Relaxed structures: Rb2NbCl4Br2

In Rb2NbCl4Br2, a fraction x of the Rb atoms was replaced by Cs. Every composition used one cell of 9 atoms with 2 of these sites, and the atoms and the lattice relaxed.

Rb2NbCl4Br2 (I4/mmm), relaxed in PBEsol (VASP):
{"group": "I4/mmm", "cell": {"a": 7.142, "c": 10.169}, "sites": [["Br", "4e", 0, 0, 0.2521], ["Cl", "8h", 0.2373, 0.2373, 0], ["Nb", "2a", 0, 0, 0], ["Rb", "4d", 0, 0.5, 0.25]]}

Rb2NbCl4Br2 (I4/mmm), relaxed in SG4 (VASP):
{"group": "I4/mmm", "cell": {"a": 7.228, "c": 10.309}, "sites": [["Br", "4e", 0, 0, 0.2488], ["Cl", "8h", 0.2342, 0.2342, 0], ["Nb", "2a", 0, 0, 0], ["Rb", "4d", 0, 0.5, 0.25]]}

Rb2NbCl4Br2 (I4/mmm), relaxed in vdW-DF-cx (SIESTA):
{"group": "I4/mmm", "cell": {"a": 7.098, "c": 10.017}, "sites": [["Br", "4e", 0, 0, 0.2565], ["Cl", "8h", 0.2402, 0.2402, 0], ["Nb", "2a", 0, 0, 0], ["Rb", "4d", 0, 0.5, 0.25]]}

CsRbNbCl4Br2 (I-4m2), relaxed in PBEsol (VASP):
{"group": "I-4m2", "cell": {"a": 7.273, "c": 10.184}, "sites": [["Br", "4e", 0, 0, 0.2518], ["Cl", "8g", 0.2333, 0.2333, 0], ["Cs", "2c", 0, 0.5, 0.25], ["Nb", "2a", 0, 0, 0], ["Rb", "2d", 0, 0.5, 0.75]]}

CsRbNbCl4Br2 (I-4m2), relaxed in SG4 (VASP):
{"group": "I-4m2", "cell": {"a": 7.36, "c": 10.351}, "sites": [["Br", "4e", 0, 0, 0.2478], ["Cl", "8g", 0.2303, 0.2303, 0], ["Cs", "2c", 0, 0.5, 0.25], ["Nb", "2a", 0, 0, 0], ["Rb", "2d", 0, 0.5, 0.75]]}

CsRbNbCl4Br2 (I-4m2), relaxed in vdW-DF-cx (SIESTA):
{"group": "I-4m2", "cell": {"a": 7.206, "c": 9.998}, "sites": [["Br", "4e", 0, 0, 0.2571], ["Cl", "8g", 0.2369, 0.2369, 0], ["Cs", "2c", 0, 0.5, 0.25], ["Nb", "2a", 0, 0, 0], ["Rb", "2d", 0, 0.5, 0.75]]}

Cs2NbCl4Br2 (I4/mmm), relaxed in PBEsol (VASP):
{"group": "I4/mmm", "cell": {"a": 7.384, "c": 10.213}, "sites": [["Br", "4e", 0, 0, 0.2512], ["Cl", "8h", 0.23, 0.23, 0], ["Cs", "4d", 0, 0.5, 0.25], ["Nb", "2a", 0, 0, 0]]}

Cs2NbCl4Br2 (I4/mmm), relaxed in SG4 (VASP):
{"group": "I4/mmm", "cell": {"a": 7.469, "c": 10.41}, "sites": [["Br", "4e", 0, 0, 0.2465], ["Cl", "8h", 0.2271, 0.2271, 0], ["Cs", "4d", 0, 0.5, 0.25], ["Nb", "2a", 0, 0, 0]]}

Cs2NbCl4Br2 (I4/mmm), relaxed in vdW-DF-cx (SIESTA):
{"group": "I4/mmm", "cell": {"a": 7.299, "c": 9.986}, "sites": [["Br", "4e", 0, 0, 0.2576], ["Cl", "8h", 0.2342, 0.2342, 0], ["Cs", "4d", 0, 0.5, 0.25], ["Nb", "2a", 0, 0, 0]]}
